Relaxed structures: Sn2Pb3Si3

Biaxial strain was applied to Sn2Pb3Si3 in the (001) plane. Positive strain is tensile. Indices refer to the conventional cell of the ordered crystal (Cmm2). The atoms and the rest of the lattice relaxed, so that the only stress is the imposed one.

Sn2Pb3Si3 (Cmm2), relaxed in r2SCAN (our DFT code):
{"group": "Cmm2", "cell": {"a": 8.772, "b": 8.869, "c": 6.367}, "sites": [["Pb", "2b", 0, 0.5, 0.5243], ["Pb", "4e", 0, 0.2342, 0.2601], ["Si", "2a", 0, 0, 0.5318], ["Si", "4d", 0.2334, 0, 0.742], ["Sn", "4c", 0.25, 0.25, 0.9699]]}

Sn2Pb3Si3 (Cmm2), relaxed in vdW-DF-cx (SIESTA):
{"group": "Cmm2", "cell": {"a": 8.802, "b": 8.927, "c": 6.426}, "sites": [["Pb", "2b", 0, 0.5, 0.4767], ["Pb", "4e", 0, 0.2337, 0.7394], ["Si", "2a", 0, 0, 0.4674], ["Si", "4d", 0.2337, 0, 0.2578], ["Sn", "4c", 0.25, 0.25, 0.0307]]}

Sn2Pb3Si3 (Cmm2), -1% biaxial strain in the (001) plane, relaxed in r2SCAN (our DFT code):
{"group": "Cmm2", "cell": {"a": 8.688, "b": 8.781, "c": 6.429}, "sites": [["Pb", "2b", 0, 0.5, 0.5248], ["Pb", "4e", 0, 0.2341, 0.26], ["Si", "2a", 0, 0, 0.5318], ["Si", "4d", 0.2334, 0, 0.742], ["Sn", "4c", 0.25, 0.25, 0.9698]]}

Sn2Pb3Si3 (Cmm2), -1% biaxial strain in the (001) plane, relaxed in PBEsol (our DFT code):
{"group": "Cmm2", "cell": {"a": 8.623, "b": 8.756, "c": 6.432}, "sites": [["Pb", "2b", 0, 0.5, 0.475], ["Pb", "4e", 0, 0.2333, 0.739], ["Si", "2a", 0, 0, 0.4672], ["Si", "4d", 0.2334, 0, 0.2579], ["Sn", "4c", 0.25, 0.25, 0.032]]}

Sn2Pb3Si3 (Cmm2), -1% biaxial strain in the (001) plane, relaxed in HSE06 (our DFT code):
{"group": "Cmm2", "cell": {"a": 8.658, "b": 8.778, "c": 6.394}, "sites": [["Pb", "2b", 0, 0.5, 0.476], ["Pb", "4e", 0, 0.2346, 0.7396], ["Si", "2a", 0, 0, 0.4701], ["Si", "4d", 0.2339, 0, 0.2577], ["Sn", "4c", 0.25, 0.25, 0.0297]]}

Sn2Pb3Si3 (Cmm2), -1% biaxial strain in the (001) plane, relaxed in vdW-DF-cx (SIESTA):
{"group": "Cmm2", "cell": {"a": 8.714, "b": 8.837, "c": 6.501}, "sites": [["Pb", "2b", 0, 0.5, 0.5238], ["Pb", "4e", 0, 0.2335, 0.2606], ["Si", "2a", 0, 0, 0.5329], ["Si", "4d", 0.2337, 0, 0.7422], ["Sn", "4c", 0.25, 0.25, 0.9689]]}

Sn2Pb3Si3 (Cmm2), -0.5% biaxial strain in the (001) plane, relaxed in r2SCAN (our DFT code):
{"group": "Cmm2", "cell": {"a": 8.732, "b": 8.825, "c": 6.396}, "sites": [["Pb", "2b", 0, 0.5, 0.4754], ["Pb", "4e", 0, 0.2342, 0.74], ["Si", "2a", 0, 0, 0.4682], ["Si", "4d", 0.2334, 0, 0.258], ["Sn", "4c", 0.25, 0.25, 0.0302]]}

Sn2Pb3Si3 (Cmm2), -0.5% biaxial strain in the (001) plane, relaxed in PBEsol (our DFT code):
{"group": "Cmm2", "cell": {"a": 8.666, "b": 8.8, "c": 6.394}, "sites": [["Pb", "2b", 0, 0.5, 0.475], ["Pb", "4e", 0, 0.2335, 0.739], ["Si", "2a", 0, 0, 0.4675], ["Si", "4d", 0.2333, 0, 0.2579], ["Sn", "4c", 0.25, 0.25, 0.0318]]}

Sn2Pb3Si3 (Cmm2), -0.5% biaxial strain in the (001) plane, relaxed in HSE06 (our DFT code):
{"group": "Cmm2", "cell": {"a": 8.702, "b": 8.823, "c": 6.364}, "sites": [["Pb", "2b", 0, 0.5, 0.5238], ["Pb", "4e", 0, 0.2347, 0.2604], ["Si", "2a", 0, 0, 0.5299], ["Si", "4d", 0.234, 0, 0.7424], ["Sn", "4c", 0.25, 0.25, 0.9704]]}

Sn2Pb3Si3 (Cmm2), -0.5% biaxial strain in the (001) plane, relaxed in vdW-DF-cx (SIESTA):
{"group": "Cmm2", "cell": {"a": 8.758, "b": 8.882, "c": 6.463}, "sites": [["Pb", "2b", 0, 0.5, 0.4759], ["Pb", "4e", 0, 0.2339, 0.7394], ["Si", "2a", 0, 0, 0.4677], ["Si", "4d", 0.2335, 0, 0.2578], ["Sn", "4c", 0.25, 0.25, 0.0309]]}

Sn2Pb3Si3 (Cmm2), +0.5% biaxial strain in the (001) plane, relaxed in r2SCAN (our DFT code):
{"group": "Cmm2", "cell": {"a": 8.82, "b": 8.914, "c": 6.333}, "sites": [["Pb", "2b", 0, 0.5, 0.5243], ["Pb", "4e", 0, 0.2343, 0.26], ["Si", "2a", 0, 0, 0.5318], ["Si", "4d", 0.2333, 0, 0.742], ["Sn", "4c", 0.25, 0.25, 0.9699]]}

Sn2Pb3Si3 (Cmm2), +0.5% biaxial strain in the (001) plane, relaxed in PBEsol (our DFT code):
{"group": "Cmm2", "cell": {"a": 8.753, "b": 8.888, "c": 6.32}, "sites": [["Pb", "2b", 0, 0.5, 0.4752], ["Pb", "4e", 0, 0.2338, 0.7391], ["Si", "2a", 0, 0, 0.4679], ["Si", "4d", 0.2333, 0, 0.2578], ["Sn", "4c", 0.25, 0.25, 0.0315]]}

Sn2Pb3Si3 (Cmm2), +0.5% biaxial strain in the (001) plane, relaxed in HSE06 (our DFT code):
{"group": "Cmm2", "cell": {"a": 8.789, "b": 8.911, "c": 6.306}, "sites": [["Pb", "2b", 0, 0.5, 0.4767], ["Pb", "4e", 0, 0.2347, 0.7394], ["Si", "2a", 0, 0, 0.4701], ["Si", "4d", 0.234, 0, 0.2576], ["Sn", "4c", 0.25, 0.25, 0.0296]]}

Sn2Pb3Si3 (Cmm2), +0.5% biaxial strain in the (001) plane, relaxed in vdW-DF-cx (SIESTA):
{"group": "Cmm2", "cell": {"a": 8.846, "b": 8.971, "c": 6.39}, "sites": [["Pb", "2b", 0, 0.5, 0.5231], ["Pb", "4e", 0, 0.2337, 0.2606], ["Si", "2a", 0, 0, 0.5326], ["Si", "4d", 0.2337, 0, 0.7422], ["Sn", "4c", 0.25, 0.25, 0.9694]]}

Sn2Pb3Si3 (Cmm2), +1% biaxial strain in the (001) plane, relaxed in r2SCAN (our DFT code):
{"group": "Cmm2", "cell": {"a": 8.864, "b": 8.958, "c": 6.302}, "sites": [["Pb", "2b", 0, 0.5, 0.4758], ["Pb", "4e", 0, 0.2343, 0.7399], ["Si", "2a", 0, 0, 0.4683], ["Si", "4d", 0.2333, 0, 0.258], ["Sn", "4c", 0.25, 0.25, 0.03]]}

Sn2Pb3Si3 (Cmm2), +1% biaxial strain in the (001) plane, relaxed in PBEsol (our DFT code):
{"group": "Cmm2", "cell": {"a": 8.797, "b": 8.932, "c": 6.284}, "sites": [["Pb", "2b", 0, 0.5, 0.5247], ["Pb", "4e", 0, 0.2339, 0.2609], ["Si", "2a", 0, 0, 0.532], ["Si", "4d", 0.2333, 0, 0.7422], ["Sn", "4c", 0.25, 0.25, 0.9685]]}

Sn2Pb3Si3 (Cmm2), +1% biaxial strain in the (001) plane, relaxed in HSE06 (our DFT code):
{"group": "Cmm2", "cell": {"a": 8.833, "b": 8.956, "c": 6.277}, "sites": [["Pb", "2b", 0, 0.5, 0.5231], ["Pb", "4e", 0, 0.2347, 0.2606], ["Si", "2a", 0, 0, 0.53], ["Si", "4d", 0.234, 0, 0.7424], ["Sn", "4c", 0.25, 0.25, 0.9704]]}

Sn2Pb3Si3 (Cmm2), +1% biaxial strain in the (001) plane, relaxed in vdW-DF-cx (SIESTA):
{"group": "Cmm2", "cell": {"a": 8.89, "b": 9.016, "c": 6.356}, "sites": [["Pb", "2b", 0, 0.5, 0.5231], ["Pb", "4e", 0, 0.2339, 0.2606], ["Si", "2a", 0, 0, 0.5325], ["Si", "4d", 0.2336, 0, 0.7422], ["Sn", "4c", 0.25, 0.25, 0.9694]]}

Sn2Pb3Si3 (Cmm2), +1% biaxial strain in the (001) plane, other dimensions held, relaxed in r2SCAN (our DFT code):
{"group": "Cmm2", "cell": {"a": 8.864, "b": 8.958, "c": 6.363}, "sites": [["Pb", "2b", 0, 0.5, 0.4756], ["Pb", "4e", 0, 0.2345, 0.74], ["Si", "2a", 0, 0, 0.4684], ["Si", "4d", 0.2332, 0, 0.258], ["Sn", "4c", 0.25, 0.25, 0.03]]}

Sn2Pb3Si3 (Cmm2), +1% biaxial strain in the (001) plane, other dimensions held, relaxed in PBEsol (our DFT code):
{"group": "Cmm2", "cell": {"a": 8.797, "b": 8.932, "c": 6.356}, "sites": [["Pb", "2b", 0, 0.5, 0.5248], ["Pb", "4e", 0, 0.234, 0.2609], ["Si", "2a", 0, 0, 0.5319], ["Si", "4d", 0.2332, 0, 0.7422], ["Sn", "4c", 0.25, 0.25, 0.9686]]}

Sn2Pb3Si3 (Cmm2), +1% biaxial strain in the (001) plane, other dimensions held, relaxed in HSE06 (our DFT code):
{"group": "Cmm2", "cell": {"a": 8.833, "b": 8.956, "c": 6.335}, "sites": [["Pb", "2b", 0, 0.5, 0.5234], ["Pb", "4e", 0, 0.2349, 0.2605], ["Si", "2a", 0, 0, 0.5297], ["Si", "4d", 0.2339, 0, 0.7424], ["Sn", "4c", 0.25, 0.25, 0.9705]]}

Sn2Pb3Si3 (Cmm2), +1% biaxial strain in the (001) plane, other dimensions held, relaxed in vdW-DF-cx (SIESTA):
{"group": "Cmm2", "cell": {"a": 8.89, "b": 9.016, "c": 6.426}, "sites": [["Pb", "2b", 0, 0.5, 0.5236], ["Pb", "4e", 0, 0.2342, 0.2605], ["Si", "2a", 0, 0, 0.5321], ["Si", "4d", 0.2334, 0, 0.7422], ["Sn", "4c", 0.25, 0.25, 0.9695]]}
